Relaxed structures from a DFT study of Se on O's site in TiO2 (P42/mnm)

They can include metastable forms and reference structures, such as a clean host or a free molecule. Learned potentials proposed many of the starting structures, and made any amorphous part.

A periodic cell (O51SeTi26), relaxed in r2SCAN:
78
Lattice="9.1927 0 -2.9531 0 4.5963 -8.8593 4.5963 9.1927 0" pbc="T T T"
Ti 6.876 6.827 -10.352
O 8.287 10.04 -10.368
O 8.146 5.39 -10.315
Ti 11.394 11.343 -10.293
O 10.071 12.869 -10.34
O 10.244 8.457 -10.203
Ti 4.679 4.558 -8.868
Ti 9.229 4.712 -8.873
O 10.614 6.019 -8.872
Se 0.961 6.331 -8.88
O 3.29 7.817 -8.857
O 7.786 7.776 -8.895
Ti 9.169 9.151 -8.857
Ti 4.673 9.264 -8.875
O 6.001 10.61 -8.88
O 12.371 12.346 -8.893
O 7.804 12.404 -8.877
O 5.943 6.02 -8.848
O 10.53 10.63 -8.782
O 5.522 3.728 -7.382
O 3.717 5.511 -7.39
O 8.259 5.505 -7.429
Ti 6.886 6.921 -7.387
O 5.499 8.315 -7.38
O 10.069 8.306 -7.375
O 3.675 10.076 -7.382
O 8.25 10.098 -7.377
O 12.914 10.114 -7.36
Ti 6.957 11.534 -7.39
Ti 11.568 11.545 -7.418
O 5.46 12.856 -7.397
Ti 11.479 6.934 -7.339
Ti 2.603 6.982 -7.283
O 10.513 6.035 -5.965
O 3.197 3.22 -5.943
O 7.799 3.174 -5.876
Ti 4.602 4.561 -5.865
Ti 9.112 4.601 -5.894
O 5.994 6.007 -5.92
O 7.793 7.779 -5.918
Ti 4.66 9.24 -5.878
Ti 9.178 9.259 -5.914
O 5.992 10.612 -5.945
O 10.54 10.612 -5.93
O 3.241 7.876 -5.779
O 10.236 3.861 -4.595
Ti 6.871 2.187 -4.451
O 0.852 3.694 -4.474
O 3.711 5.524 -4.455
Ti 6.932 6.85 -4.471
Ti 11.377 6.774 -4.454
O 12.753 9.975 -4.475
Ti 2.178 2.314 -4.428
O 5.506 3.716 -4.446
O 8.271 5.443 -4.409
O 5.521 8.306 -4.426
O 10.064 8.278 -4.448
O 8.266 10.075 -4.435
O 3.235 3.256 -3.132
O 1.424 1.418 -2.959
O 5.938 1.397 -2.964
O 7.739 3.179 -2.956
Ti 9.312 4.319 -2.97
Ti 4.658 4.661 -2.976
O 10.524 5.926 -2.959
O 6.001 6.01 -2.959
O 12.223 7.693 -2.954
O 7.799 7.784 -2.958
Ti 9.178 9.149 -3.01
O 3.19 7.752 -2.929
Ti 4.62 9.183 -2.945
Ti 2.625 2.415 -1.585
O 3.718 0.915 -1.486
O 5.458 3.698 -1.498
O 3.662 5.48 -1.492
Ti 7.023 6.816 -1.505
O 5.468 8.246 -1.477
Ti 4.454 8.818 -0.015

A periodic cell (O51SeTi26, charge +4), relaxed in r2SCAN:
78
Lattice="9.1927 0 -2.9531 0 4.5963 -8.8593 4.5963 9.1927 0" pbc="T T T"
O 8.281 5.469 -10.369
O 10.092 8.226 -10.374
Ti 7.042 6.889 -10.328
O 8.245 10.041 -10.296
O 10.173 12.856 -10.335
Ti 11.493 11.425 -10.213
Ti 9.275 4.579 -8.88
O 10.589 6.019 -8.876
O 5.804 6.098 -8.941
Ti 9.2 9.159 -8.856
Ti 4.695 4.444 -8.823
O 7.793 7.748 -8.846
Ti 4.618 9.389 -8.785
O 10.557 10.56 -8.818
O 5.982 10.668 -8.844
O 7.862 12.315 -8.837
O 12.403 12.341 -8.838
O 3.39 7.785 -8.726
O 0.943 3.759 -7.428
O 3.624 5.451 -7.417
O 8.216 5.451 -7.431
Ti 6.796 6.921 -7.394
O 10.06 8.279 -7.359
O 8.25 10.058 -7.389
O 12.855 10.056 -7.353
Ti 6.926 11.539 -7.372
O 5.53 3.708 -7.33
Ti 11.349 6.877 -7.308
O 5.557 8.377 -7.344
O 3.693 10.08 -7.311
Ti 11.517 11.443 -7.325
Ti 2.464 7.041 -7.201
Ti 9.019 4.587 -5.987
O 7.755 3.148 -5.862
O 3.215 3.189 -5.873
Ti 4.555 4.66 -5.933
O 10.514 5.943 -5.892
O 5.944 6.037 -5.91
O 7.783 7.759 -5.921
Ti 9.099 9.233 -5.91
O 5.996 10.646 -5.87
O 10.515 10.598 -5.89
O 3.235 7.815 -5.818
Ti 4.734 9.241 -5.832
Ti 6.916 6.903 -4.465
Ti 2.348 2.335 -4.42
Ti 6.702 2.328 -4.393
O 9.992 3.641 -4.421
O 0.9 3.718 -4.416
O 5.514 3.786 -4.443
O 3.652 5.524 -4.449
O 8.259 5.469 -4.43
Ti 11.355 6.745 -4.392
O 5.515 8.325 -4.365
O 10.109 8.271 -4.448
O 8.225 10.026 -4.39
O 12.739 10.001 -4.384
O 3.374 3.203 -3.043
O 7.748 3.161 -2.967
Ti 4.602 4.81 -3.013
O 7.842 7.719 -2.956
Ti 9.244 9.029 -2.991
Ti 13.559 9.003 -2.984
O 1.212 1.464 -2.909
Ti 9.095 4.638 -2.898
O 10.531 5.94 -2.917
O 5.99 6.055 -2.927
O 3.149 7.707 -2.922
O 12.361 7.668 -2.941
Ti 4.407 9.083 -2.936
O 5.744 1.52 -2.832
Ti 4.03 2.406 -1.475
O 5.451 3.742 -1.456
O 3.65 5.482 -1.457
Ti 6.889 6.972 -1.473
O 3.64 0.617 -1.449
O 5.508 8.349 -1.446
Se 1.512 2.06 -1.306

A periodic cell (O51SeTi26, charge +1, atomic moments summing to 0.7 μB), relaxed in r2SCAN:
78
Lattice="9.1927 0 -2.9531 0 4.5963 -8.8593 4.5963 9.1927 0" pbc="T T T"
Ti 6.918 6.833 -10.363
O 8.182 5.378 -10.327
O 10.155 8.35 -10.323
O 8.272 10.073 -10.34
Ti 11.391 11.364 -10.263
O 10.046 12.875 -10.333
Ti 4.664 4.611 -8.877
Ti 9.247 4.714 -8.86
O 5.973 6.012 -8.862
O 10.616 6.016 -8.854
Se 1.173 6.083 -8.892
O 7.794 7.767 -8.893
O 3.279 7.85 -8.86
Ti 9.214 9.083 -8.868
Ti 4.699 9.274 -8.878
O 6.003 10.62 -8.879
O 12.34 12.342 -8.886
O 7.785 12.434 -8.876
O 10.548 10.569 -8.798
Ti 4.414 13.344 -8.839
O 5.501 3.723 -7.394
O 8.267 5.488 -7.404
O 3.717 5.559 -7.387
Ti 6.885 6.896 -7.384
O 5.48 8.301 -7.376
O 10.059 8.273 -7.371
O 3.674 10.08 -7.386
O 8.268 10.084 -7.406
O 12.916 10.127 -7.357
Ti 6.997 11.513 -7.395
Ti 11.526 11.541 -7.407
O 5.444 12.819 -7.377
Ti 11.493 6.889 -7.335
Ti 2.612 7.072 -7.269
O 3.203 3.224 -5.952
O 6.007 10.601 -5.952
O 7.793 3.17 -5.888
Ti 9.141 4.535 -5.907
Ti 4.598 4.557 -5.878
O 5.996 6.013 -5.92
O 10.539 5.974 -5.942
O 7.777 7.794 -5.925
Ti 4.654 9.27 -5.892
Ti 9.179 9.251 -5.918
O 10.548 10.6 -5.921
O 3.219 7.9 -5.745
O 0.853 3.677 -4.461
O 10.15 3.766 -4.474
O 3.725 5.533 -4.46
Ti 11.391 6.785 -4.477
Ti 6.876 6.925 -4.485
O 12.776 9.979 -4.455
Ti 6.885 2.19 -4.439
Ti 2.208 2.275 -4.437
O 5.531 3.728 -4.447
O 8.258 5.47 -4.436
O 5.509 8.312 -4.424
O 10.048 8.276 -4.445
O 8.272 10.085 -4.441
O 3.23 3.275 -3.152
O 1.423 1.424 -2.975
O 5.955 1.402 -2.964
O 7.837 3.116 -2.96
Ti 9.166 4.591 -2.986
Ti 4.692 4.672 -2.982
O 6.007 6.023 -2.959
O 10.512 5.955 -2.953
O 12.177 7.682 -2.951
O 7.789 7.808 -2.959
Ti 9.186 9.155 -2.997
O 3.169 7.755 -2.918
Ti 4.596 9.221 -2.939
Ti 2.615 2.505 -1.599
O 3.711 0.966 -1.485
O 5.482 3.699 -1.51
O 3.669 5.471 -1.489
Ti 6.986 6.887 -1.502
O 5.448 8.227 -1.476

A periodic cell (O51SeTi26, charge +3, atomic moments summing to 0.8 μB), relaxed in r2SCAN:
78
Lattice="9.1927 0 -2.9531 0 4.5963 -8.8593 4.5963 9.1927 0" pbc="T T T"
O 10.294 12.999 -10.408
O 10.123 8.221 -10.349
O 8.312 10.034 -10.321
Ti 11.502 11.354 -10.287
O 8.159 5.535 -10.204
Ti 6.868 7.118 -10.247
Se 0.991 4.997 -9.052
Ti 4.759 4.637 -8.897
Ti 9.25 4.586 -8.889
O 10.62 6.032 -8.889
O 3.167 7.725 -8.863
O 6 10.608 -8.865
O 12.425 12.342 -8.882
O 7.874 12.366 -8.876
O 5.973 6.082 -8.839
O 7.816 7.825 -8.809
Ti 9.226 9.149 -8.827
Ti 4.623 9.244 -8.838
O 10.58 10.58 -8.848
O 5.546 3.747 -7.407
O 3.703 5.494 -7.412
O 8.302 5.491 -7.373
O 5.51 8.298 -7.391
O 10.137 8.297 -7.351
O 3.682 10.019 -7.361
O 8.328 10.055 -7.378
O 12.902 10.094 -7.393
Ti 6.979 11.531 -7.399
Ti 11.534 11.501 -7.418
Ti 6.938 6.859 -7.309
Ti 11.454 6.88 -7.327
O 1.033 3.667 -7.229
Ti 2.485 7.016 -7.235
Ti 4.534 4.581 -5.963
O 3.289 3.159 -5.897
O 7.798 3.22 -5.942
Ti 9.155 4.59 -5.921
O 6.003 6.02 -5.888
O 10.559 5.985 -5.899
O 7.844 7.78 -5.867
Ti 4.753 9.198 -5.902
Ti 9.249 9.269 -5.894
O 6.04 10.574 -5.922
O 10.519 10.697 -5.936
O 3.26 7.804 -5.832
O 12.654 10.103 -4.616
Ti 6.8 2.498 -4.5
O 3.672 5.5 -4.455
Ti 2.233 2.289 -4.435
O 0.917 3.704 -4.425
O 10.113 3.652 -4.427
O 5.499 3.794 -4.41
O 8.284 5.444 -4.417
Ti 11.41 6.79 -4.414
Ti 6.945 6.867 -4.444
O 5.537 8.312 -4.405
O 10.291 8.393 -4.356
O 8.311 10.067 -4.421
O 1.416 1.444 -2.971
O 6.084 1.411 -2.951
O 3.249 3.212 -3.021
O 7.811 3.181 -2.956
Ti 9.238 4.499 -2.964
Ti 4.585 4.765 -2.977
O 12.476 7.586 -2.955
O 7.904 7.723 -2.957
Ti 4.518 9.17 -3.012
Ti 9.079 9.17 -2.956
Ti 12.209 9.376 -2.956
O 10.545 5.972 -2.936
O 5.967 6.072 -2.911
O 3.253 7.717 -2.937
Ti 2.44 2.42 -1.604
O 3.716 0.889 -1.482
O 5.472 3.743 -1.49
O 3.638 5.435 -1.458
O 5.704 8.447 -1.523
Ti 7.018 6.81 -1.447

A periodic cell (O51SeTi26, charge +6), relaxed in r2SCAN:
78
Lattice="9.1927 0 -2.9531 0 4.5963 -8.8593 4.5963 9.1927 0" pbc="T T T"
Se 10.167 6.486 -10.463
O 8.544 5.7 -10.418
O 10.08 12.864 -10.38
Ti 6.674 7.048 -10.337
O 9.954 8.151 -10.322
O 8.268 10.073 -10.347
Ti 11.304 11.344 -10.335
Ti 4.629 4.48 -8.913
O 10.457 6.01 -8.866
O 7.768 7.762 -8.889
Ti 4.577 9.444 -8.919
O 5.964 10.671 -8.888
O 7.841 12.321 -8.905
O 12.351 12.33 -8.918
Ti 9.164 4.296 -8.778
O 5.792 6.111 -8.775
O 3.318 7.744 -8.849
Ti 9.071 9.255 -8.77
O 10.534 10.535 -8.848
O 0.919 3.747 -7.442
O 5.548 3.676 -7.406
O 3.608 5.275 -7.416
O 8.262 5.365 -7.417
Ti 7.121 6.819 -7.403
Ti 4.208 6.999 -7.403
O 10.094 8.297 -7.429
O 5.502 8.385 -7.411
O 3.646 10.116 -7.395
O 12.874 10.104 -7.35
Ti 6.928 11.548 -7.441
O 8.234 10.058 -7.348
Ti 11.464 11.48 -7.321
O 5.789 6.134 -6.059
O 10.563 5.972 -6.002
O 3.223 3.143 -5.914
O 7.808 3.133 -5.895
Ti 4.637 4.437 -5.889
Ti 9.22 4.52 -5.879
O 7.823 7.734 -5.922
O 3.35 7.775 -5.944
Ti 9.272 9.138 -5.903
Ti 4.569 9.401 -5.877
O 10.581 10.571 -5.886
O 5.965 10.665 -5.947
Ti 2.349 2.192 -4.492
O 3.672 5.483 -4.504
O 8.229 5.452 -4.514
Ti 11.334 6.82 -4.527
Ti 6.77 6.995 -4.503
O 8.284 10.059 -4.457
O 8.351 0.898 -4.355
Ti 6.926 2.242 -4.392
O 0.917 3.636 -4.422
O 10.089 3.638 -4.376
O 5.519 3.707 -4.42
Ti 2.401 7.001 -4.437
O 10.067 8.271 -4.42
O 5.52 8.391 -4.435
O 3.242 3.217 -3.008
Ti 4.596 4.739 -3.041
Ti 9.017 4.657 -3.049
O 10.512 5.922 -2.978
O 5.973 6.039 -2.999
O 12.284 7.688 -2.969
O 3.17 7.789 -2.961
O 7.779 7.781 -3.014
O 1.444 1.435 -2.911
O 5.987 1.374 -2.914
O 7.718 3.217 -2.939
Ti 9.144 9.221 -2.949
Ti 4.685 9.303 -2.925
Ti 2.478 2.465 -1.594
Ti 6.954 6.906 -1.563
O 3.633 0.868 -1.458
O 5.464 3.796 -1.499
O 3.622 5.503 -1.531
O 5.512 8.306 -1.478
Ti 4.404 8.845 -0.086

A periodic cell (O51SeTi26, charge +5, atomic moments summing to 0.8 μB), relaxed in r2SCAN:
78
Lattice="9.1927 0 -2.9531 0 4.5963 -8.8593 4.5963 9.1927 0" pbc="T T T"
O 8.312 5.462 -10.383
O 10.095 8.227 -10.399
Ti 7.106 6.88 -10.335
O 8.239 10.05 -10.289
O 10.159 12.863 -10.334
Ti 11.471 11.426 -10.211
O 5.796 6.119 -8.978
Ti 9.296 4.559 -8.882
O 10.601 6.024 -8.9
Ti 4.679 4.446 -8.819
O 7.811 7.744 -8.839
O 3.373 7.759 -8.813
Ti 9.211 9.151 -8.841
Ti 4.606 9.413 -8.788
O 10.554 10.561 -8.815
O 5.975 10.678 -8.846
O 7.856 12.323 -8.838
O 12.408 12.335 -8.849
O 8.205 5.453 -7.463
O 0.946 3.743 -7.434
O 3.633 5.466 -7.421
Ti 6.783 6.944 -7.4
O 10.066 8.279 -7.36
O 5.533 8.375 -7.359
O 8.259 10.058 -7.395
O 12.853 10.055 -7.353
Ti 6.933 11.52 -7.375
O 5.53 3.715 -7.337
Ti 11.347 6.866 -7.328
O 3.675 10.072 -7.318
Ti 11.522 11.45 -7.33
Ti 2.476 7.051 -7.219
Ti 8.984 4.628 -6.014
O 3.221 3.197 -5.877
O 7.756 3.158 -5.862
Ti 4.567 4.672 -5.936
O 10.5 5.944 -5.904
O 5.947 6.038 -5.914
O 7.772 7.772 -5.933
Ti 9.109 9.236 -5.902
O 6.007 10.648 -5.856
O 10.528 10.596 -5.888
O 3.235 7.812 -5.825
Ti 4.734 9.259 -5.832
O 10.004 3.648 -4.451
Ti 6.915 6.91 -4.471
Ti 6.704 2.335 -4.399
Ti 2.382 2.367 -4.428
O 0.912 3.732 -4.413
O 5.498 3.778 -4.432
O 3.643 5.511 -4.444
O 8.253 5.475 -4.438
Ti 11.33 6.732 -4.405
O 5.507 8.328 -4.37
O 10.101 8.273 -4.45
O 8.24 10.045 -4.392
O 12.787 10.028 -4.372
O 7.769 3.167 -2.984
Ti 4.602 4.817 -3.008
O 7.837 7.727 -2.96
Ti 13.552 8.947 -2.974
Ti 9.239 9.037 -2.991
O 1.214 1.475 -2.932
O 3.365 3.16 -2.946
Ti 9.072 4.664 -2.872
O 10.519 5.939 -2.925
O 5.979 6.07 -2.931
O 3.141 7.706 -2.923
O 12.34 7.653 -2.949
Ti 4.394 9.053 -2.949
O 5.77 1.522 -2.821
O 3.628 0.658 -1.459
Ti 4.192 2.399 -1.453
O 5.514 3.771 -1.46
O 3.65 5.488 -1.462
Ti 6.889 6.985 -1.479
O 5.521 8.371 -1.447
Se 1.37 2.057 -1.344

A periodic cell (O51SeTi26, charge +6), relaxed in r2SCAN:
78
Lattice="9.1927 0 -2.9531 0 4.5963 -8.8593 4.5963 9.1927 0" pbc="T T T"
O 8.303 5.576 -10.445
O 10.121 8.18 -10.409
O 8.367 10.033 -10.377
O 10.048 12.921 -10.359
Ti 6.679 6.933 -10.272
Ti 11.357 11.581 -10.293
Ti 9.335 4.558 -8.884
O 5.999 6.004 -8.861
O 3.157 7.779 -8.871
O 7.774 7.8 -8.91
Ti 9.274 9.048 -8.911
O 10.643 10.541 -8.878
O 6.087 10.588 -8.882
Ti 4.766 11.961 -8.892
O 7.866 12.387 -8.903
O 12.38 12.444 -8.906
Ti 4.58 4.619 -8.848
Ti 4.609 9.037 -8.815
O 3.856 10.286 -7.495
Ti 11.56 11.499 -7.452
O 5.498 3.72 -7.397
O 3.69 5.529 -7.408
O 8.35 5.495 -7.442
Ti 7.023 6.877 -7.39
O 10.081 8.235 -7.396
O 5.482 8.295 -7.363
O 8.371 10.063 -7.445
O 12.978 10.159 -7.362
Ti 7.193 11.485 -7.375
O 5.535 12.786 -7.426
Ti 11.468 6.857 -7.302
Ti 2.517 7.048 -7.184
O 1.465 5.992 -5.965
O 6.095 10.595 -5.957
O 10.59 10.582 -5.969
O 3.254 3.232 -5.885
O 7.755 3.209 -5.915
Ti 9.101 4.526 -5.93
Ti 4.66 4.633 -5.941
O 6.037 6.015 -5.943
O 10.628 5.952 -5.898
O 7.814 7.807 -5.931
Ti 9.195 9.168 -5.932
Ti 4.655 9.372 -5.943
O 3.234 7.925 -5.833
Ti 2.289 2.267 -4.493
Ti 6.629 2.333 -4.543
O 0.898 3.679 -4.481
O 8.32 5.479 -4.452
O 3.75 5.593 -4.459
Ti 6.877 6.922 -4.493
Ti 11.375 6.977 -4.471
O 8.311 10.128 -4.471
O 8.281 0.977 -4.385
O 10.099 3.63 -4.445
O 5.517 3.796 -4.403
O 5.531 8.335 -4.439
O 10.062 8.322 -4.437
O 5.948 1.468 -2.969
Se 9.076 1.607 -2.993
O 7.996 3.019 -2.989
O 3.238 3.334 -3.042
Ti 9.314 4.724 -3.031
O 6.076 6.025 -2.976
O 10.644 5.968 -2.967
O 7.847 7.82 -3.014
O 3.185 7.861 -2.955
O 12.219 7.889 -2.959
Ti 4.68 9.139 -2.995
Ti 9.144 9.288 -2.963
O 1.465 1.426 -2.925
Ti 4.597 4.871 -2.941
Ti 2.48 2.48 -1.691
Ti 7.161 6.867 -1.576
O 3.667 0.95 -1.463
O 5.465 3.749 -1.53
O 5.53 8.191 -1.484
O 3.86 5.748 -1.371

A periodic cell (O51SeTi26, charge +5, atomic moments summing to 0.8 μB), relaxed in r2SCAN:
78
Lattice="9.1927 0 -2.9531 0 4.5963 -8.8593 4.5963 9.1927 0" pbc="T T T"
O 8.383 5.634 -10.443
O 10.103 8.189 -10.377
Ti 6.814 7.013 -10.349
O 8.405 10.08 -10.328
Ti 11.329 11.532 -10.274
O 10.036 12.895 -10.336
O 6.044 6.004 -8.892
O 3.131 7.767 -8.853
O 7.789 7.831 -8.881
Ti 9.286 9.083 -8.87
O 6.109 10.558 -8.87
Ti 4.749 11.882 -8.902
O 7.843 12.427 -8.881
O 12.366 12.434 -8.887
Ti 9.296 4.515 -8.823
Ti 4.633 4.685 -8.839
Ti 4.589 8.982 -8.82
O 10.659 10.527 -8.834
O 3.853 10.268 -7.491
O 5.497 3.711 -7.381
O 3.7 5.541 -7.402
O 8.357 5.495 -7.436
Ti 6.988 6.874 -7.41
O 10.095 8.237 -7.369
O 5.469 8.269 -7.357
O 8.398 10.088 -7.41
O 12.98 10.154 -7.361
Ti 7.191 11.504 -7.375
Ti 11.534 11.522 -7.383
O 5.5 12.708 -7.385
Ti 11.494 6.879 -7.282
Ti 2.469 7.022 -7.162
O 3.242 3.242 -5.88
O 7.772 3.234 -5.903
Ti 4.651 4.632 -5.918
Ti 9.128 4.571 -5.896
O 10.641 5.93 -5.901
O 1.473 5.968 -5.942
O 6.051 6.003 -5.933
O 7.818 7.816 -5.94
Ti 9.247 9.2 -5.905
Ti 4.662 9.372 -5.943
O 6.109 10.569 -5.938
O 10.646 10.583 -5.898
O 3.218 7.918 -5.836
Ti 2.302 2.252 -4.471
O 0.899 3.658 -4.454
O 8.349 5.51 -4.45
Ti 6.932 6.928 -4.505
O 8.335 10.134 -4.45
Ti 6.743 2.4 -4.436
O 10.085 3.635 -4.434
O 5.484 3.775 -4.406
O 3.765 5.598 -4.437
Ti 11.305 6.88 -4.391
O 5.521 8.314 -4.443
O 10.058 8.294 -4.42
O 8.374 1.048 -4.35
Se 9.378 0.933 -2.973
O 5.993 1.43 -2.95
O 7.762 3.243 -2.959
O 3.221 3.33 -3.019
Ti 9.207 4.537 -2.984
O 6.109 5.995 -2.968
O 7.838 7.837 -3.006
Ti 4.628 9.104 -3.032
O 1.481 1.408 -2.922
Ti 4.643 4.858 -2.937
O 10.599 5.932 -2.934
O 3.174 7.855 -2.932
O 12.203 7.856 -2.941
Ti 9.169 9.287 -2.942
Ti 2.449 2.471 -1.679
Ti 7.184 6.88 -1.556
O 3.68 0.954 -1.452
O 5.436 3.717 -1.51
O 5.507 8.126 -1.519
O 3.853 5.734 -1.345

A periodic cell (O127SeTi64), relaxed in r2SCAN:
192
Lattice="-9.1927 -9.1927 0 9.1927 -9.1927 0 0 -9.1927 11.8124" pbc="T T T"
O -1.433 -15.228 0.003
Ti 0.144 -14.062 0.004
O -3.186 -12.43 0.003
O 1.39 -12.423 0.004
O 7.651 -10.68 0.001
O -5.994 -10.6 0.003
O -1.383 -10.631 0.003
O 3.18 -10.63 0.002
Ti -4.488 -9.307 0.002
Ti 4.544 -9.261 0.004
Ti 0.001 -9.217 0.006
O -3.196 -7.82 0.002
O 1.384 -7.809 0.003
O 5.956 -7.827 0.002
O -5.896 -6.012 0.002
O -1.416 -6.007 0.001
O 3.194 -6.017 0.002
Ti 4.642 -4.666 0.008
Ti -4.549 -4.554 0.001
Ti -0.001 -4.613 0.004
O 1.388 -3.209 0.001
Ti -0.098 -0.388 0.003
O -0.889 -12.971 1.448
O -1.021 -17.618 1.525
Ti -2.314 -16.189 1.477
O -3.709 -14.722 1.488
O -5.489 -12.909 1.469
O 3.679 -12.922 1.498
Ti -2.2 -11.602 1.466
Ti 2.258 -11.554 1.488
Ti -6.853 -11.54 1.48
O -8.316 -10.15 1.49
O -3.678 -10.132 1.487
O 0.898 -10.106 1.475
O 5.472 -10.13 1.485
O -5.452 -8.306 1.481
O -0.91 -8.315 1.478
O 3.68 -8.321 1.475
Ti -2.297 -6.914 1.485
Ti 2.291 -6.921 1.479
O -3.713 -5.518 1.503
O 0.89 -5.512 1.473
O -0.921 -3.715 1.476
Ti 2.631 -16.017 1.601
O 1.075 -14.537 1.623
Ti 6.861 -11.544 1.551
O -1.381 -15.232 2.935
O -7.795 -12.411 2.947
O -3.188 -12.423 2.945
O -5.996 -10.603 2.942
O -1.38 -10.633 2.945
O 1.387 -7.809 2.942
O 3.195 -6.01 2.942
Ti 0.032 -18.311 2.965
O -3.234 -16.997 2.98
O 1.433 -16.988 2.964
Ti -4.595 -13.805 2.953
Ti -0.013 -13.817 2.956
Ti 4.636 -13.773 2.989
O 5.98 -12.403 2.99
O 1.368 -12.349 3
O 3.196 -10.61 2.954
O 7.784 -10.637 2.96
Ti -4.56 -9.25 2.99
Ti -0.006 -9.213 2.954
Ti 4.583 -9.226 2.955
O -3.201 -7.811 2.961
O -1.403 -6.012 2.953
Ti 0 -4.611 2.96
O 3.249 -15.154 3.128
O 0.887 -19.299 4.433
O -0.9 -17.498 4.431
O 3.695 -17.51 4.433
Ti -2.305 -16.085 4.428
O -3.688 -14.694 4.422
O -5.498 -12.897 4.415
O 8.285 -12.903 4.427
Ti -6.916 -11.496 4.431
Ti -2.305 -11.54 4.411
Ti 2.308 -11.489 4.431
O -3.688 -10.114 4.438
O 0.902 -10.09 4.44
O 5.492 -10.108 4.435
O -0.911 -8.313 4.426
O 3.677 -8.316 4.43
Ti -2.303 -6.91 4.44
Ti 2.304 -6.893 4.408
O 0.893 -5.51 4.42
Ti 2.254 -16.112 4.497
O 0.889 -14.71 4.46
O 5.515 -14.685 4.458
O -0.904 -12.896 4.459
O 3.706 -12.878 4.459
Ti 6.928 -11.457 4.465
O -1.4 -19.791 5.924
Ti -0.003 -18.408 5.922
Ti 4.573 -18.38 5.915
O -3.202 -16.998 5.902
O 1.385 -17.004 5.941
O -5.996 -15.204 5.872
O -1.396 -15.206 5.909
O 3.196 -15.204 5.944
Ti -4.615 -13.801 5.895
Ti -0.004 -13.791 5.917
Ti 4.585 -13.784 5.924
Ti 9.19 -13.789 5.908
O -7.794 -12.402 5.896
O -3.198 -12.399 5.895
O 1.399 -12.402 5.919
O 5.994 -12.4 5.922
O -6.003 -10.595 5.888
O -1.401 -10.597 5.893
O 3.193 -10.595 5.929
Ti -0.005 -9.215 5.897
Ti 4.575 -9.184 5.902
O -3.202 -7.806 5.913
O 1.384 -7.811 5.874
O -1.397 -6.013 5.908
Ti -6.976 -16.111 7.34
Ti -2.277 -11.46 7.342
O -0.906 -22.086 7.358
Ti -2.31 -20.727 7.403
Ti 2.306 -20.684 7.389
O -3.688 -19.304 7.38
O 0.901 -19.283 7.377
O -5.494 -17.514 7.384
O -0.911 -17.507 7.392
O 3.677 -17.509 7.386
Ti -2.299 -16.101 7.377
Ti 2.296 -16.088 7.42
Ti 6.897 -16.089 7.386
O -8.307 -14.712 7.357
O -3.678 -14.686 7.357
O 0.894 -14.702 7.399
O 5.503 -14.695 7.395
O -5.488 -12.88 7.356
O -0.908 -12.902 7.391
O 3.694 -12.899 7.402
Ti 2.281 -11.501 7.384
O -3.703 -10.107 7.381
O 0.886 -10.109 7.382
O -0.9 -8.305 7.386
O -5.947 -15.157 8.685
O 1.365 -21.54 8.818
Ti -4.573 -18.428 8.823
O 5.957 -16.997 8.835
Ti -4.562 -13.774 8.827
O -3.214 -12.404 8.825
Ti -0.033 -22.989 8.88
O -3.188 -21.617 8.871
O -1.382 -19.825 8.872
O 3.195 -19.804 8.863
Ti -0.01 -18.406 8.867
Ti 4.574 -18.418 8.864
O -7.761 -16.993 8.851
O -3.201 -17.004 8.855
O 1.386 -17.001 8.874
O -1.403 -15.204 8.864
O 3.195 -15.204 8.875
O 7.808 -15.231 8.881
Ti -0.007 -13.8 8.863
Ti 4.603 -13.825 8.867
O 1.398 -12.41 8.868
O -1.407 -10.635 8.854
O 3.197 -10.602 8.873
Ti 0.017 -9.151 8.857
O 1.07 -23.728 10.193
Ti -6.564 -16.015 10.216
O 3.677 -22.117 10.316
Ti -2.229 -20.777 10.349
Ti 2.253 -20.744 10.338
O -3.675 -19.328 10.332
O 0.897 -19.299 10.343
O 5.473 -19.322 10.329
O 8.169 -17.619 10.291
O -5.454 -17.496 10.336
O -0.911 -17.508 10.339
O 3.678 -17.512 10.341
Ti 6.877 -16.197 10.333
Ti -2.301 -16.109 10.335
O -3.716 -14.712 10.31
O 0.89 -14.703 10.343
O 5.484 -14.724 10.331
O -0.921 -12.906 10.341
O 3.704 -12.911 10.349
Ti 2.352 -11.552 10.332
Ti -2.343 -11.544 10.267
O 0.876 -10.151 10.328
O -0.893 -22.161 10.372
Ti 2.29 -16.113 10.354
Se 0.973 -25.855 11.808
O -3.22 -12.437 11.811
